Relaxed structures: InP

A uniaxial stress strained InP along [1-100]. Positive strain is tensile. The atoms and the rest of the lattice relaxed, so that the only stress is the imposed one.

InP (P63mc), -1.6% uniaxial strain along [1-100], relaxed in PBEsol (VASP):
{"group": "Cmc2_1", "cell": {"a": 4.176, "b": 7.072, "c": 6.827}, "sites": [["In", "4a", 0, 0.3339, 0.9991], ["P", "4a", 0, 0.3299, 0.6259]]}

InP (P63mc), -1.6% uniaxial strain along [1-100], relaxed in PBE (CP2K):
{"group": "Cmc2_1", "cell": {"a": 4.242, "b": 7.187, "c": 6.937}, "sites": [["In", "4a", 0, 0.334, 0.9992], ["P", "4a", 0, 0.33, 0.6258]]}

InP (P63mc), -0.8% uniaxial strain along [1-100], relaxed in PBEsol (VASP):
{"group": "Cmc2_1", "cell": {"a": 4.163, "b": 7.13, "c": 6.818}, "sites": [["In", "4a", 0, 0.3336, 0.9995], ["P", "4a", 0, 0.3317, 0.6255]]}

InP (P63mc), -0.8% uniaxial strain along [1-100], relaxed in PBE (CP2K):
{"group": "Cmc2_1", "cell": {"a": 4.229, "b": 7.246, "c": 6.928}, "sites": [["In", "4a", 0, 0.3336, 0.9995], ["P", "4a", 0, 0.3317, 0.6255]]}

InP (P63mc), +0.8% uniaxial strain along [1-100], relaxed in PBEsol (VASP):
{"group": "Cmc2_1", "cell": {"a": 4.138, "b": 7.245, "c": 6.8}, "sites": [["In", "4a", 0, 0.3331, 0.5002], ["P", "4a", 0, 0.3349, 0.1248]]}

InP (P63mc), +0.8% uniaxial strain along [1-100], relaxed in PBE (CP2K):
{"group": "Cmc2_1", "cell": {"a": 4.205, "b": 7.363, "c": 6.91}, "sites": [["In", "4a", 0, 0.333, 0.5002], ["P", "4a", 0, 0.3349, 0.1248]]}

InP (P63mc), +1.6% uniaxial strain along [1-100], relaxed in PBEsol (VASP):
{"group": "Cmc2_1", "cell": {"a": 4.126, "b": 7.302, "c": 6.789}, "sites": [["In", "4a", 0, 0.3329, 0.5005], ["P", "4a", 0, 0.3363, 0.1245]]}

InP (P63mc), +1.6% uniaxial strain along [1-100], relaxed in PBE (GPAW):
{"group": "Cmc2_1", "cell": {"a": 4.178, "b": 7.392, "c": 6.872}, "sites": [["In", "4a", 0, 0.3329, 0.5005], ["P", "4a", 0, 0.3362, 0.1245]]}

InP (P63mc), +1.6% uniaxial strain along [1-100], relaxed in r2SCAN (GPAW):
{"group": "Cmc2_1", "cell": {"a": 4.14, "b": 7.327, "c": 6.816}, "sites": [["In", "4a", 0, 0.333, 0.5004], ["P", "4a", 0, 0.3362, 0.1246]]}

InP (P63mc), +1.6% uniaxial strain along [1-100], other dimensions held, relaxed in PBEsol (VASP):
{"group": "Cmc2_1", "cell": {"a": 4.15, "b": 7.302, "c": 6.809}, "sites": [["In", "4a", 0, 0.3331, 0.5005], ["P", "4a", 0, 0.3355, 0.1245]]}

InP (P63mc), +1.6% uniaxial strain along [1-100], other dimensions held, relaxed in PBE (CP2K):
{"group": "Cmc2_1", "cell": {"a": 4.217, "b": 7.421, "c": 6.92}, "sites": [["In", "4a", 0, 0.3329, 0.5005], ["P", "4a", 0, 0.3355, 0.1245]]}
